Relaxed structures: Rb6HgS4

In Rb6HgS4, one Hg atom in 4 was replaced by Al, Au or Tl. All runs used one cell of 44 atoms, in which the atoms and the lattice relaxed.

Rb6HgS4 (P63mc), relaxed in r2SCAN+D3(BJ)-ATM:
{"group": "P6_3mc", "cell": {"a": 10.346, "c": 7.927}, "sites": [["Hg", "2b", "1/3", "2/3", 0.7045], ["Rb", "6c", 0.055, 0.5275, 0.3262], ["Rb", "6c", 0.1485, 0.297, 0.0031], ["S", "2b", "1/3", "2/3", 0.0386], ["S", "6c", 0.1936, 0.3872, 0.6056]]}

Rb6HgS4 (P63mc), relaxed in PBE0-1/3:
{"group": "P6_3mc", "cell": {"a": 10.363, "c": 8.036}, "sites": [["Hg", "2b", "1/3", "2/3", 0.2928], ["Rb", "6c", 0.0585, 0.5293, 0.673], ["Rb", "6c", 0.1486, 0.2973, 0.0004], ["S", "2b", "1/3", "2/3", 0.9644], ["S", "6c", 0.1946, 0.3891, 0.3915]]}

Rb6HgS4 (P63mc), relaxed in HSE06:
{"group": "P6_3mc", "cell": {"a": 10.394, "c": 8.069}, "sites": [["Hg", "2b", "1/3", "2/3", 0.2923], ["Rb", "6c", 0.0591, 0.5295, 0.6727], ["Rb", "6c", 0.1485, 0.297, 0.0011], ["S", "2b", "1/3", "2/3", 0.9639], ["S", "6c", 0.1944, 0.3887, 0.3915]]}

Al substituting for Hg in Rb6HgS4 (P63mc), 1 in 4, spin-polarized, relaxed in r2SCAN:
{"group": "P3m1", "cell": {"a": 10.411, "c": 15.937}, "sites": [["Al", "1b", "1/3", "2/3", 0.1461], ["Hg", "1b", "1/3", "2/3", 0.6488], ["Hg", "1c", "2/3", "1/3", 0.3968], ["Hg", "1c", "2/3", "1/3", 0.8949], ["Rb", "3d", 0.0514, 0.5257, 0.3399], ["Rb", "3d", 0.0569, 0.5284, 0.8398], ["Rb", "3d", 0.1424, 0.2847, 0.0011], ["Rb", "3d", 0.1473, 0.2945, 0.5013], ["Rb", "3d", 0.2908, 0.1454, 0.2429], ["Rb", "3d", 0.2969, 0.1484, 0.7489], ["Rb", "3d", 0.5276, 0.0551, 0.5863], ["Rb", "3d", 0.5303, 0.0606, 0.0841], ["S", "1b", "1/3", "2/3", 0.0004], ["S", "1b", "1/3", "2/3", 0.4823], ["S", "1c", "2/3", "1/3", 0.2292], ["S", "1c", "2/3", "1/3", 0.7286], ["S", "3d", 0.1944, 0.3888, 0.6997], ["S", "3d", 0.2125, 0.425, 0.1917], ["S", "3d", 0.3863, 0.1931, 0.4439], ["S", "3d", 0.3885, 0.1943, 0.946]]}

Al substituting for Hg in Rb6HgS4 (P63mc), 1 in 4, spin-polarized, relaxed in PBEsol:
{"group": "P3m1", "cell": {"a": 10.278, "c": 15.81}, "sites": [["Al", "1b", "1/3", "2/3", 0.1454], ["Hg", "1b", "1/3", "2/3", 0.6483], ["Hg", "1c", "2/3", "1/3", 0.3959], ["Hg", "1c", "2/3", "1/3", 0.8944], ["Rb", "3d", 0.0543, 0.5271, 0.3406], ["Rb", "3d", 0.0574, 0.5287, 0.8385], ["Rb", "3d", 0.1435, 0.2869, 0.9998], ["Rb", "3d", 0.1466, 0.2932, 0.503], ["Rb", "3d", 0.293, 0.1465, 0.245], ["Rb", "3d", 0.2952, 0.1476, 0.7501], ["Rb", "3d", 0.5287, 0.0573, 0.5861], ["Rb", "3d", 0.5312, 0.0624, 0.0835], ["S", "1b", "1/3", "2/3", 0.4822], ["S", "1b", "1/3", "2/3", 0.9988], ["S", "1c", "2/3", "1/3", 0.2288], ["S", "1c", "2/3", "1/3", 0.7288], ["S", "3d", 0.1942, 0.3884, 0.6996], ["S", "3d", 0.2107, 0.4213, 0.1914], ["S", "3d", 0.3857, 0.1929, 0.4434], ["S", "3d", 0.3876, 0.1938, 0.9462]]}

Al substituting for Hg in Rb6HgS4 (P63mc), 1 in 4, spin-polarized, relaxed in r2SCAN+D3(BJ)-ATM:
{"group": "P3m1", "cell": {"a": 10.36, "c": 15.763}, "sites": [["Al", "1b", "1/3", "2/3", 0.1465], ["Hg", "1b", "1/3", "2/3", 0.6494], ["Hg", "1c", "2/3", "1/3", 0.3975], ["Hg", "1c", "2/3", "1/3", 0.8951], ["Rb", "3d", 0.0504, 0.5252, 0.3403], ["Rb", "3d", 0.0567, 0.5283, 0.8406], ["Rb", "3d", 0.1421, 0.2842, 0.0001], ["Rb", "3d", 0.147, 0.294, 0.5006], ["Rb", "3d", 0.2894, 0.1447, 0.2417], ["Rb", "3d", 0.2966, 0.1483, 0.7479], ["Rb", "3d", 0.527, 0.054, 0.5866], ["Rb", "3d", 0.53, 0.0599, 0.0845], ["S", "1b", "1/3", "2/3", 0.4818], ["S", "1b", "1/3", "2/3", 0.9995], ["S", "1c", "2/3", "1/3", 0.2289], ["S", "1c", "2/3", "1/3", 0.7279], ["S", "3d", 0.1941, 0.3882, 0.7004], ["S", "3d", 0.212, 0.4241, 0.1923], ["S", "3d", 0.3856, 0.1928, 0.4445], ["S", "3d", 0.3881, 0.194, 0.9464]]}

Au substituting for Hg in Rb6HgS4 (P63mc), 1 in 4, spin-polarized, relaxed in r2SCAN:
{"group": "P3m1", "cell": {"a": 10.405, "c": 15.914}, "sites": [["Au", "1b", "1/3", "2/3", 0.148], ["Hg", "1b", "1/3", "2/3", 0.6481], ["Hg", "1c", "2/3", "1/3", 0.3968], ["Hg", "1c", "2/3", "1/3", 0.8986], ["Rb", "3d", 0.0533, 0.5267, 0.8384], ["Rb", "3d", 0.0564, 0.5282, 0.334], ["Rb", "3d", 0.1469, 0.2938, 0.9989], ["Rb", "3d", 0.149, 0.298, 0.4994], ["Rb", "3d", 0.2962, 0.1481, 0.2475], ["Rb", "3d", 0.298, 0.149, 0.7481], ["Rb", "3d", 0.5256, 0.0512, 0.0883], ["Rb", "3d", 0.5278, 0.0555, 0.5861], ["S", "1b", "1/3", "2/3", 0.4813], ["S", "1b", "1/3", "2/3", 0.9907], ["S", "1c", "2/3", "1/3", 0.2309], ["S", "1c", "2/3", "1/3", 0.7309], ["S", "3d", 0.1943, 0.3887, 0.6989], ["S", "3d", 0.1948, 0.3897, 0.1933], ["S", "3d", 0.3873, 0.1936, 0.4468], ["S", "3d", 0.3879, 0.1939, 0.9466]]}

Au substituting for Hg in Rb6HgS4 (P63mc), 1 in 4, spin-polarized, relaxed in PBEsol:
{"group": "P3m1", "cell": {"a": 10.235, "c": 15.863}, "sites": [["Au", "1b", "1/3", "2/3", 0.1474], ["Hg", "1b", "1/3", "2/3", 0.6468], ["Hg", "1c", "2/3", "1/3", 0.3951], ["Hg", "1c", "2/3", "1/3", 0.8973], ["Rb", "3d", 0.058, 0.529, 0.8371], ["Rb", "3d", 0.0597, 0.5299, 0.3355], ["Rb", "3d", 0.1483, 0.2966, 0.5006], ["Rb", "3d", 0.1487, 0.2975, 0.0008], ["Rb", "3d", 0.2959, 0.148, 0.2488], ["Rb", "3d", 0.2969, 0.1485, 0.7508], ["Rb", "3d", 0.5272, 0.0544, 0.0865], ["Rb", "3d", 0.5291, 0.0582, 0.5858], ["S", "1b", "1/3", "2/3", 0.4815], ["S", "1b", "1/3", "2/3", 0.9859], ["S", "1c", "2/3", "1/3", 0.2301], ["S", "1c", "2/3", "1/3", 0.7312], ["S", "3d", 0.1936, 0.3873, 0.6969], ["S", "3d", 0.1971, 0.3942, 0.195], ["S", "3d", 0.3868, 0.1934, 0.4452], ["S", "3d", 0.387, 0.1935, 0.9466]]}

Au substituting for Hg in Rb6HgS4 (P63mc), 1 in 4, spin-polarized, relaxed in r2SCAN+D3(BJ)-ATM:
{"group": "P3m1", "cell": {"a": 10.358, "c": 15.722}, "sites": [["Au", "1b", "1/3", "2/3", 0.1493], ["Hg", "1b", "1/3", "2/3", 0.6486], ["Hg", "1c", "2/3", "1/3", 0.3974], ["Hg", "1c", "2/3", "1/3", 0.8993], ["Rb", "3d", 0.0527, 0.5263, 0.8389], ["Rb", "3d", 0.0553, 0.5276, 0.3345], ["Rb", "3d", 0.1467, 0.2934, 0.9977], ["Rb", "3d", 0.1488, 0.2976, 0.4984], ["Rb", "3d", 0.2957, 0.1479, 0.2463], ["Rb", "3d", 0.2977, 0.1488, 0.7471], ["Rb", "3d", 0.5252, 0.0504, 0.0883], ["Rb", "3d", 0.5273, 0.0545, 0.5865], ["S", "1b", "1/3", "2/3", 0.4807], ["S", "1b", "1/3", "2/3", 0.9902], ["S", "1c", "2/3", "1/3", 0.2303], ["S", "1c", "2/3", "1/3", 0.7303], ["S", "3d", 0.1941, 0.3881, 0.6996], ["S", "3d", 0.1945, 0.3891, 0.1938], ["S", "3d", 0.3867, 0.1934, 0.4474], ["S", "3d", 0.3874, 0.1937, 0.9474]]}

Au substituting for Hg in Rb6HgS4 (P63mc), 1 in 4, spin-polarized, relaxed in PBE0-1/3:
{"group": "P3m1", "cell": {"a": 10.372, "c": 15.958}, "sites": [["Au", "1b", "1/3", "2/3", 0.1485], ["Hg", "1b", "1/3", "2/3", 0.6473], ["Hg", "1c", "2/3", "1/3", 0.3962], ["Hg", "1c", "2/3", "1/3", 0.8976], ["Rb", "3d", 0.0548, 0.5274, 0.838], ["Rb", "3d", 0.0589, 0.5295, 0.3339], ["Rb", "3d", 0.1463, 0.2926, 0.9996], ["Rb", "3d", 0.149, 0.2979, 0.5003], ["Rb", "3d", 0.2957, 0.1478, 0.2487], ["Rb", "3d", 0.2975, 0.1488, 0.7486], ["Rb", "3d", 0.5268, 0.0536, 0.0884], ["Rb", "3d", 0.5291, 0.0582, 0.5859], ["S", "1b", "1/3", "2/3", 0.4823], ["S", "1b", "1/3", "2/3", 0.9921], ["S", "1c", "2/3", "1/3", 0.2321], ["S", "1c", "2/3", "1/3", 0.7318], ["S", "3d", 0.1947, 0.3894, 0.1921], ["S", "3d", 0.195, 0.39, 0.6982], ["S", "3d", 0.3886, 0.1943, 0.4462], ["S", "3d", 0.3892, 0.1946, 0.9454]]}

Au substituting for Hg in Rb6HgS4 (P63mc), 1 in 4, spin-polarized, relaxed in HSE06:
{"group": "P3m1", "cell": {"a": 10.4, "c": 16.025}, "sites": [["Au", "1b", "1/3", "2/3", 0.1478], ["Hg", "1b", "1/3", "2/3", 0.647], ["Hg", "1c", "2/3", "1/3", 0.3957], ["Hg", "1c", "2/3", "1/3", 0.8973], ["Rb", "3d", 0.0556, 0.5278, 0.8379], ["Rb", "3d", 0.0597, 0.5298, 0.3339], ["Rb", "3d", 0.1462, 0.2924, 0.0001], ["Rb", "3d", 0.1488, 0.2976, 0.5007], ["Rb", "3d", 0.2954, 0.1477, 0.249], ["Rb", "3d", 0.2973, 0.1486, 0.7491], ["Rb", "3d", 0.527, 0.054, 0.0881], ["Rb", "3d", 0.5295, 0.0589, 0.5857], ["S", "1b", "1/3", "2/3", 0.4821], ["S", "1b", "1/3", "2/3", 0.9919], ["S", "1c", "2/3", "1/3", 0.2318], ["S", "1c", "2/3", "1/3", 0.7315], ["S", "3d", 0.1948, 0.3896, 0.698], ["S", "3d", 0.1948, 0.3896, 0.1922], ["S", "3d", 0.3882, 0.1941, 0.446], ["S", "3d", 0.3887, 0.1944, 0.9454]]}

Tl substituting for Hg in Rb6HgS4 (P63mc), 1 in 4, spin-polarized, relaxed in r2SCAN:
{"group": "P3m1", "cell": {"a": 10.458, "c": 16.021}, "sites": [["Hg", "1b", "1/3", "2/3", 0.6464], ["Hg", "1c", "2/3", "1/3", 0.4], ["Hg", "1c", "2/3", "1/3", 0.8956], ["Rb", "3d", 0.0523, 0.5262, 0.3374], ["Rb", "3d", 0.0551, 0.5275, 0.8348], ["Rb", "3d", 0.1475, 0.2949, 0.9987], ["Rb", "3d", 0.1492, 0.2984, 0.4981], ["Rb", "3d", 0.2982, 0.1491, 0.7477], ["Rb", "3d", 0.2986, 0.1493, 0.2523], ["Rb", "3d", 0.5275, 0.055, 0.5872], ["Rb", "3d", 0.5307, 0.0613, 0.086], ["S", "1b", "1/3", "2/3", 0.4797], ["S", "1b", "1/3", "2/3", 0.9749], ["S", "1c", "2/3", "1/3", 0.2327], ["S", "1c", "2/3", "1/3", 0.7305], ["S", "3d", 0.1868, 0.3736, 0.1989], ["S", "3d", 0.1942, 0.3885, 0.6957], ["S", "3d", 0.3889, 0.1945, 0.9459], ["S", "3d", 0.3895, 0.1947, 0.4492], ["Tl", "1b", "1/3", "2/3", 0.1483]]}

Tl substituting for Hg in Rb6HgS4 (P63mc), 1 in 4, spin-polarized, relaxed in PBEsol:
{"group": "P3m1", "cell": {"a": 10.322, "c": 15.874}, "sites": [["Hg", "1b", "1/3", "2/3", 0.6457], ["Hg", "1c", "2/3", "1/3", 0.3988], ["Hg", "1c", "2/3", "1/3", 0.8948], ["Rb", "3d", 0.0538, 0.5269, 0.3378], ["Rb", "3d", 0.0569, 0.5285, 0.8344], ["Rb", "3d", 0.147, 0.2939, 0.9993], ["Rb", "3d", 0.1487, 0.2975, 0.4996], ["Rb", "3d", 0.2974, 0.1487, 0.2529], ["Rb", "3d", 0.2975, 0.1488, 0.7489], ["Rb", "3d", 0.5286, 0.0572, 0.5869], ["Rb", "3d", 0.5319, 0.0638, 0.0855], ["S", "1b", "1/3", "2/3", 0.4797], ["S", "1b", "1/3", "2/3", 0.9754], ["S", "1c", "2/3", "1/3", 0.2323], ["S", "1c", "2/3", "1/3", 0.7302], ["S", "3d", 0.188, 0.3759, 0.1982], ["S", "3d", 0.1941, 0.3882, 0.6956], ["S", "3d", 0.3886, 0.1943, 0.9457], ["S", "3d", 0.389, 0.1945, 0.4485], ["Tl", "1b", "1/3", "2/3", 0.1473]]}

Tl substituting for Hg in Rb6HgS4 (P63mc), 1 in 4, spin-polarized, relaxed in r2SCAN+D3(BJ)-ATM:
{"group": "P3m1", "cell": {"a": 10.412, "c": 15.831}, "sites": [["Hg", "1b", "1/3", "2/3", 0.647], ["Hg", "1c", "2/3", "1/3", 0.4006], ["Hg", "1c", "2/3", "1/3", 0.8962], ["Rb", "3d", 0.0515, 0.5257, 0.3377], ["Rb", "3d", 0.0538, 0.5269, 0.8352], ["Rb", "3d", 0.1471, 0.2943, 0.9976], ["Rb", "3d", 0.1489, 0.2978, 0.4971], ["Rb", "3d", 0.2978, 0.1489, 0.7465], ["Rb", "3d", 0.2984, 0.1492, 0.2514], ["Rb", "3d", 0.5269, 0.0539, 0.5876], ["Rb", "3d", 0.53, 0.0599, 0.0864], ["S", "1b", "1/3", "2/3", 0.4792], ["S", "1b", "1/3", "2/3", 0.9748], ["S", "1c", "2/3", "1/3", 0.2322], ["S", "1c", "2/3", "1/3", 0.7299], ["S", "3d", 0.1865, 0.373, 0.1994], ["S", "3d", 0.194, 0.3879, 0.6964], ["S", "3d", 0.3883, 0.1942, 0.9464], ["S", "3d", 0.3888, 0.1944, 0.4499], ["Tl", "1b", "1/3", "2/3", 0.1491]]}

Tl substituting for Hg in Rb6HgS4 (P63mc), 1 in 4, spin-polarized, relaxed in PBE0-1/3:
{"group": "P3m1", "cell": {"a": 10.425, "c": 16.077}, "sites": [["Hg", "1b", "1/3", "2/3", 0.6454], ["Hg", "1c", "2/3", "1/3", 0.3986], ["Hg", "1c", "2/3", "1/3", 0.8948], ["Rb", "3d", 0.0549, 0.5275, 0.3374], ["Rb", "3d", 0.0581, 0.5291, 0.8347], ["Rb", "3d", 0.1473, 0.2947, 0.9997], ["Rb", "3d", 0.1491, 0.2982, 0.4993], ["Rb", "3d", 0.2976, 0.1488, 0.2531], ["Rb", "3d", 0.2981, 0.1491, 0.7488], ["Rb", "3d", 0.529, 0.058, 0.587], ["Rb", "3d", 0.532, 0.064, 0.0859], ["S", "1b", "1/3", "2/3", 0.4808], ["S", "1b", "1/3", "2/3", 0.9758], ["S", "1c", "2/3", "1/3", 0.2336], ["S", "1c", "2/3", "1/3", 0.7315], ["S", "3d", 0.1871, 0.3743, 0.198], ["S", "3d", 0.1949, 0.3899, 0.6948], ["S", "3d", 0.3903, 0.1951, 0.9451], ["S", "3d", 0.3908, 0.1954, 0.4482], ["Tl", "1b", "1/3", "2/3", 0.1476]]}

Tl substituting for Hg in Rb6HgS4 (P63mc), 1 in 4, spin-polarized, relaxed in HSE06:
{"group": "P3m1", "cell": {"a": 10.456, "c": 16.147}, "sites": [["Hg", "1b", "1/3", "2/3", 0.6451], ["Hg", "1c", "2/3", "1/3", 0.3986], ["Hg", "1c", "2/3", "1/3", 0.8945], ["Rb", "3d", 0.0554, 0.5277, 0.3373], ["Rb", "3d", 0.0588, 0.5294, 0.8346], ["Rb", "3d", 0.1472, 0.2945, 0.0001], ["Rb", "3d", 0.149, 0.298, 0.4996], ["Rb", "3d", 0.2973, 0.1487, 0.2535], ["Rb", "3d", 0.2978, 0.1489, 0.7493], ["Rb", "3d", 0.5293, 0.0586, 0.5869], ["Rb", "3d", 0.5324, 0.0647, 0.0857], ["S", "1b", "1/3", "2/3", 0.4805], ["S", "1b", "1/3", "2/3", 0.9754], ["S", "1c", "2/3", "1/3", 0.2332], ["S", "1c", "2/3", "1/3", 0.7313], ["S", "3d", 0.187, 0.374, 0.198], ["S", "3d", 0.1947, 0.3895, 0.6947], ["S", "3d", 0.3899, 0.195, 0.945], ["S", "3d", 0.3905, 0.1952, 0.4481], ["Tl", "1b", "1/3", "2/3", 0.1472]]}
